Computed properties of AuSi4Sb2 (C2/m)

AuSi4Sb2 was derived from AuSn4P2 (C2/m) by replacing Sn by Si, then replacing P by Sb.

r2SCAN: meta-GGA DFT (our DFT code), gave the structure
PBEsol: plane-wave DFT (our DFT code), relaxed for itself
RPA@r2SCAN: random-phase approximation (VASP), at the r2SCAN geometry
PET-OMat-S: machine-learned potential, relaxed for itself

Computing times, on virtual CPUs of a shared AMD EPYC server
Method | k-points | One run
r2SCAN (our DFT code) | 11×7×11 | 2.5 min on 1 CPU
r2SCAN (VASP) | 11×7×11 | not given
PBEsol (our DFT code) | 11×7×11 | 1.7 min on 1 CPU
mBEEF (VASP) | 11×7×11 | not given
r2SCAN+SOC (our DFT code) | 11×7×11 | 2.2 min on 4 CPUs
HSE03+SOC (our DFT code) | 9×6×9 | 4 min on 16 CPUs
HSE06 (our DFT code) | 9×6×9 | 56 s on 8 CPUs
RPA@r2SCAN (VASP) | n/a | not given
PET-OMat-S | n/a | under 1 s on 1 CPU
One run is the wall time to compute the 7-atom cell from scratch, at fixed geometry with those k-points, plus any analysis of its bands, orbitals and charges, which differs between methods. The RPA's time for a cell covers about twenty starts of its program, on the primitive cell and several k-meshes, which count as one run.

The RPA's numerical error is about 5 meV per atom in a crystal with a clear gap and 15 in one without, or at times three times that, so it doesn't resolve smaller differences. The density of states is a broadened average over interpolated bands, and can be 20% or more from the value at the Fermi level itself.

Formation energy (eV/atom): r2SCAN gives 0.299, PBEsol gives 0.206, RPA@r2SCAN gives 0.321, PET-OMat-S gives 0.260
Volume per atom (Å³): r2SCAN gives 21.73, PBEsol gives 21.12, PET-OMat-S gives 22.08
Density of states at E_F (states/eV per atom): r2SCAN gives 0.29, PBEsol gives 0.35

It has no band gap in r2SCAN, and the states at the Fermi level are mainly Si p and Sb p. It has none in HSE03+SOC or HSE06 either.

At 0 K, PET-OMat-S finds almost no stiffness against one strain. In r2SCAN it is unstable against its elements.

The crystal is monoclinic (C2/m). Its primitive cell in extended XYZ format, in Å:
7
Lattice="0 3.797 0 -2.5096 0 5.808 6.921 -1.8985 -0.053" pbc="T T T"
Sb 3.501 0 1.832
Sb 0.91 1.899 3.923
Si -0.883 0 4.006
Si 5.295 1.899 1.749
Si 3.154 0 4.488
Si 1.257 1.899 1.267
Au 0 0 0